Relaxed structures: Ta2Fe3Co

One point defect at a time was put into Ta2Fe3Co: Co-on-Fe antisite; Ta-on-Fe antisite; O interstitial. The perfect cell has 24 atoms. Its lattice was held, and the atoms relaxed.

Ta2Fe3Co (R-3m), spin-polarized, relaxed in r2SCAN:
{"group": "R-3m", "cell": {"a": 4.849, "c": 11.813}, "sites": [["Co", "3a", 0, 0, 0], ["Fe", "9d", 0, 0.5, 0.5], ["Ta", "6c", 0, 0, 0.3748]]}

Ta2Fe3Co (R-3m), spin-polarized, relaxed in PBEsol:
{"group": "R-3m", "cell": {"a": 4.686, "c": 11.741}, "sites": [["Co", "3a", 0, 0, 0], ["Fe", "9d", 0, 0.5, 0.5], ["Ta", "6c", 0, 0, 0.3767]]}

A neutral Co-on-Fe antisite in Ta2Fe3Co (R-3m), 24-atom cell, spin-polarized, relaxed in r2SCAN:
{"group": "C2/m", "cell": {"a": 9.662, "b": 9.697, "c": 6.845, "beta": 90.29}, "sites": [["Co", "2a", 0, 0, 0], ["Co", "4h", 0, 0.2497, 0.5], ["Co", "4i", 0.2482, 0.5, 0.9999], ["Fe", "2b", 0, 0.5, 0], ["Fe", "4f", 0.25, 0.25, 0.5], ["Fe", "8j", 0.1246, 0.3745, 0.75], ["Fe", "8j", 0.1248, 0.1238, 0.7515], ["Ta", "4i", 0.1254, 0, 0.373], ["Ta", "4i", 0.1256, 0.5, 0.3757], ["Ta", "8j", 0.1253, 0.2495, 0.1252]]}

A neutral Co-on-Fe antisite in Ta2Fe3Co (R-3m), 24-atom cell, spin-polarized, relaxed in PBEsol:
{"group": "C2/m", "cell": {"a": 9.515, "b": 9.371, "c": 6.678, "beta": 91.23}, "sites": [["Co", "2a", 0, 0, 0], ["Co", "4h", 0, 0.2494, 0.5], ["Co", "4i", 0.25, 0.5, 0.0005], ["Fe", "2b", 0, 0.5, 0], ["Fe", "4f", 0.25, 0.25, 0.5], ["Fe", "8j", 0.1246, 0.375, 0.25], ["Fe", "8j", 0.1262, 0.125, 0.2508], ["Ta", "4i", 0.1264, 0.5, 0.6238], ["Ta", "4i", 0.1266, 0, 0.6233], ["Ta", "8j", 0.1233, 0.249, 0.8774]]}

A neutral Ta-on-Fe antisite in Ta2Fe3Co (R-3m), 24-atom cell, spin-polarized, relaxed in r2SCAN:
{"group": "C2/m", "cell": {"a": 9.662, "b": 9.697, "c": 6.845, "beta": 90.29}, "sites": [["Co", "4h", 0, 0.2501, 0.5], ["Co", "4i", 0.2436, 0.5, 0.0027], ["Fe", "2b", 0, 0.5, 0], ["Fe", "4f", 0.25, 0.25, 0.5], ["Fe", "8j", 0.1249, 0.3749, 0.7501], ["Fe", "8j", 0.1292, 0.127, 0.7434], ["Ta", "2a", 0, 0, 0], ["Ta", "4i", 0.1227, 0.5, 0.3768], ["Ta", "4i", 0.128, 0, 0.3799], ["Ta", "8j", 0.1262, 0.2539, 0.1289]]}

A neutral Ta-on-Fe antisite in Ta2Fe3Co (R-3m), 24-atom cell, spin-polarized, relaxed in PBEsol:
{"group": "C2/m", "cell": {"a": 9.515, "b": 9.371, "c": 6.678, "beta": 91.23}, "sites": [["Co", "4h", 0, 0.2508, 0.5], ["Co", "4i", 0.2448, 0.5, 0.9998], ["Fe", "2b", 0, 0.5, 0], ["Fe", "4f", 0.25, 0.25, 0.5], ["Fe", "8j", 0.1252, 0.3756, 0.2504], ["Fe", "8j", 0.1276, 0.1284, 0.256], ["Ta", "2a", 0, 0, 0], ["Ta", "4i", 0.1253, 0.5, 0.6192], ["Ta", "4i", 0.1293, 0, 0.6171], ["Ta", "8j", 0.1253, 0.2586, 0.8715]]}

A neutral O interstitial in Ta2Fe3Co (R-3m), 24-atom cell, spin-polarized, relaxed in r2SCAN:
25
Lattice="-4.8486 -2.7993 3.9375 -4.8486 2.7993 -3.9375 0 -5.5987 -3.9375" pbc="T T T"
O -4.849 -1.592 -4.871
Ta -7.259 -4.233 -4.418
Ta -2.438 -4.233 -4.418
Ta -4.849 0.27 -4.302
Ta -4.849 -2.882 -3.395
Fe -8.36 -4.994 -2.066
Fe -1.338 -4.994 -2.066
Fe -7.247 -2.8 -1.973
Fe -2.45 -2.8 -1.973
Fe -8.487 -0.692 -1.951
Fe -1.21 -0.692 -1.951
Fe -4.849 1.339 -1.985
Fe -6.036 -4.906 -1.949
Fe -3.661 -4.906 -1.949
Fe -6.075 -0.708 -1.947
Fe -3.622 -0.708 -1.947
Ta -4.849 -2.792 -0.468
Co -4.849 -8.328 -0.009
Co -7.204 -4.192 0.021
Co -2.493 -4.192 0.021
Co -4.849 -0.024 0.009
Ta -4.849 -5.59 0.445
Ta -7.213 -1.426 0.498
Ta -2.484 -1.426 0.498
Fe -4.849 -1.396 1.96

A neutral O interstitial in Ta2Fe3Co (R-3m), 24-atom cell, spin-polarized, relaxed in PBEsol:
25
Lattice="-4.6856 -2.7053 3.9137 -4.6856 2.7053 -3.9137 0 -5.4105 -3.9137" pbc="T T T"
O -4.686 -1.767 -4.805
Ta -7.05 -4.073 -4.419
Ta -2.322 -4.073 -4.419
Ta -4.686 0.158 -4.365
Co -4.686 -5.379 -3.936
Ta -4.686 -2.811 -3.174
Fe -8.08 -4.748 -2.105
Fe -1.292 -4.748 -2.105
Fe -8.192 -0.685 -1.951
Fe -1.18 -0.685 -1.951
Fe -4.686 1.339 -2.014
Fe -5.852 -4.772 -1.938
Fe -3.519 -4.772 -1.938
Fe -7.002 -2.688 -1.917
Fe -2.369 -2.688 -1.917
Fe -5.87 -0.653 -1.946
Fe -3.501 -0.653 -1.946
Ta -4.686 -2.682 -0.412
Co -4.686 -8.06 -0.053
Co -6.974 -4.076 0.003
Co -2.397 -4.076 0.003
Ta -4.686 -5.373 0.482
Ta -7.006 -1.337 0.518
Ta -2.366 -1.337 0.518
Fe -4.686 -1.355 1.931
